Relaxed structures: CdHg2ZnS4

In CdHg2ZnS4, every Cd atom was replaced by Mg or Pb. Each began in the structure of CdHg2ZnS4, and the atoms and the lattice relaxed within its symmetry.

CdHg2ZnS4 (R3m), relaxed in PBEsol (our DFT code):
{"group": "R3m", "cell": {"a": 4.044, "c": 39.943}, "sites": [["Cd", "3a", 0, 0, 0.2502], ["Hg", "3a", 0, 0, 0.0039], ["Hg", "3a", 0, 0, 0.4979], ["S", "3a", 0, 0, 0.0671], ["S", "3a", 0, 0, 0.313], ["S", "3a", 0, 0, 0.5609], ["S", "3a", 0, 0, 0.8075], ["Zn", "3a", 0, 0, 0.7496]]}

CdHg2ZnS4 (R3m), relaxed in r2SCAN+rVV10 (our DFT code):
{"group": "R3m", "cell": {"a": 4.05, "c": 40.208}, "sites": [["Cd", "3a", 0, 0, 0.7497], ["Hg", "3a", 0, 0, 0.502], ["Hg", "3a", 0, 0, 0.9957], ["S", "3a", 0, 0, 0.1928], ["S", "3a", 0, 0, 0.4393], ["S", "3a", 0, 0, 0.6872], ["S", "3a", 0, 0, 0.9328], ["Zn", "3a", 0, 0, 0.2504]]}

CdHg2ZnS4 (R3m), relaxed in PBEsol+D3(BJ) (SIESTA):
{"group": "R3m", "cell": {"a": 4.026, "c": 39.726}, "sites": [["Cd", "3a", 0, 0, 0.2503], ["Hg", "3a", 0, 0, 0.0039], ["Hg", "3a", 0, 0, 0.4978], ["S", "3a", 0, 0, 0.0672], ["S", "3a", 0, 0, 0.3131], ["S", "3a", 0, 0, 0.561], ["S", "3a", 0, 0, 0.8075], ["Zn", "3a", 0, 0, 0.7493]]}

MgHg2ZnS4 (R3m), relaxed in r2SCAN+rVV10 (our DFT code):
{"group": "R3m", "cell": {"a": 4.02, "c": 39.689}, "sites": [["Hg", "3a", 0, 0, 0.5002], ["Hg", "3a", 0, 0, 0.9971], ["Mg", "3a", 0, 0, 0.7507], ["S", "3a", 0, 0, 0.1922], ["S", "3a", 0, 0, 0.4365], ["S", "3a", 0, 0, 0.6895], ["S", "3a", 0, 0, 0.9334], ["Zn", "3a", 0, 0, 0.2505]]}

MgHg2ZnS4 (R3m), relaxed in PBEsol+D3(BJ) (SIESTA):
{"group": "R3m", "cell": {"a": 4.01, "c": 39.159}, "sites": [["Hg", "3a", 0, 0, 0.0024], ["Hg", "3a", 0, 0, 0.4994], ["Mg", "3a", 0, 0, 0.2492], ["S", "3a", 0, 0, 0.0667], ["S", "3a", 0, 0, 0.3112], ["S", "3a", 0, 0, 0.5637], ["S", "3a", 0, 0, 0.8082], ["Zn", "3a", 0, 0, 0.7491]]}

PbHg2ZnS4 (R3m), unstable to distortion according to a learned potential, relaxed in r2SCAN (our DFT code):
{"group": "R3m", "cell": {"a": 4.096, "c": 43.292}, "sites": [["Hg", "3a", 0, 0, 0.0098], ["Hg", "3a", 0, 0, 0.4912], ["Pb", "3a", 0, 0, 0.2511], ["S", "3a", 0, 0, 0.0701], ["S", "3a", 0, 0, 0.3217], ["S", "3a", 0, 0, 0.5514], ["S", "3a", 0, 0, 0.8047], ["Zn", "3a", 0, 0, 0.7499]]}

PbHg2ZnS4 (R3m), unstable to distortion according to a learned potential, relaxed in r2SCAN+rVV10 (our DFT code):
{"group": "R3m", "cell": {"a": 4.067, "c": 43.135}, "sites": [["Hg", "3a", 0, 0, 0.0101], ["Hg", "3a", 0, 0, 0.4914], ["Pb", "3a", 0, 0, 0.2513], ["S", "3a", 0, 0, 0.0701], ["S", "3a", 0, 0, 0.3215], ["S", "3a", 0, 0, 0.5513], ["S", "3a", 0, 0, 0.8045], ["Zn", "3a", 0, 0, 0.7498]]}

PbHg2ZnS4 (R3m), unstable to distortion according to a learned potential, relaxed in PBEsol+D3(BJ) (SIESTA):
{"group": "R3m", "cell": {"a": 4.05, "c": 42.566}, "sites": [["Hg", "3a", 0, 0, 0.0099], ["Hg", "3a", 0, 0, 0.4914], ["Pb", "3a", 0, 0, 0.2521], ["S", "3a", 0, 0, 0.0699], ["S", "3a", 0, 0, 0.3214], ["S", "3a", 0, 0, 0.5514], ["S", "3a", 0, 0, 0.8045], ["Zn", "3a", 0, 0, 0.7494]]}

PbHg2ZnS4 (R3m), held on the lattice of CdHg2ZnS4, relaxed in r2SCAN (our DFT code):
{"group": "R3m", "cell": {"a": 4.074, "c": 40.35}, "sites": [["Hg", "3a", 0, 0, 0.0088], ["Hg", "3a", 0, 0, 0.4897], ["Pb", "3a", 0, 0, 0.2518], ["S", "3a", 0, 0, 0.0713], ["S", "3a", 0, 0, 0.3228], ["S", "3a", 0, 0, 0.5519], ["S", "3a", 0, 0, 0.8053], ["Zn", "3a", 0, 0, 0.7484]]}

PbHg2ZnS4 (R3m), held on the lattice of CdHg2ZnS4, relaxed in PBEsol (our DFT code):
{"group": "R3m", "cell": {"a": 4.044, "c": 39.943}, "sites": [["Hg", "3a", 0, 0, 0.0088], ["Hg", "3a", 0, 0, 0.4898], ["Pb", "3a", 0, 0, 0.2521], ["S", "3a", 0, 0, 0.0713], ["S", "3a", 0, 0, 0.3228], ["S", "3a", 0, 0, 0.552], ["S", "3a", 0, 0, 0.8052], ["Zn", "3a", 0, 0, 0.748]]}

PbHg2ZnS4 (R3m), held on the lattice of CdHg2ZnS4, relaxed in r2SCAN+rVV10 (our DFT code):
{"group": "R3m", "cell": {"a": 4.05, "c": 40.206}, "sites": [["Hg", "3a", 0, 0, 0.009], ["Hg", "3a", 0, 0, 0.4897], ["Pb", "3a", 0, 0, 0.252], ["S", "3a", 0, 0, 0.0715], ["S", "3a", 0, 0, 0.3228], ["S", "3a", 0, 0, 0.5518], ["S", "3a", 0, 0, 0.8051], ["Zn", "3a", 0, 0, 0.7482]]}

PbHg2ZnS4 (R3m), held on the lattice of CdHg2ZnS4, relaxed in PBEsol+D3(BJ) (SIESTA):
{"group": "R3m", "cell": {"a": 4.026, "c": 39.709}, "sites": [["Hg", "3a", 0, 0, 0.5108], ["Hg", "3a", 0, 0, 0.9904], ["Pb", "3a", 0, 0, 0.7475], ["S", "3a", 0, 0, 0.1953], ["S", "3a", 0, 0, 0.4484], ["S", "3a", 0, 0, 0.6768], ["S", "3a", 0, 0, 0.9278], ["Zn", "3a", 0, 0, 0.253]]}
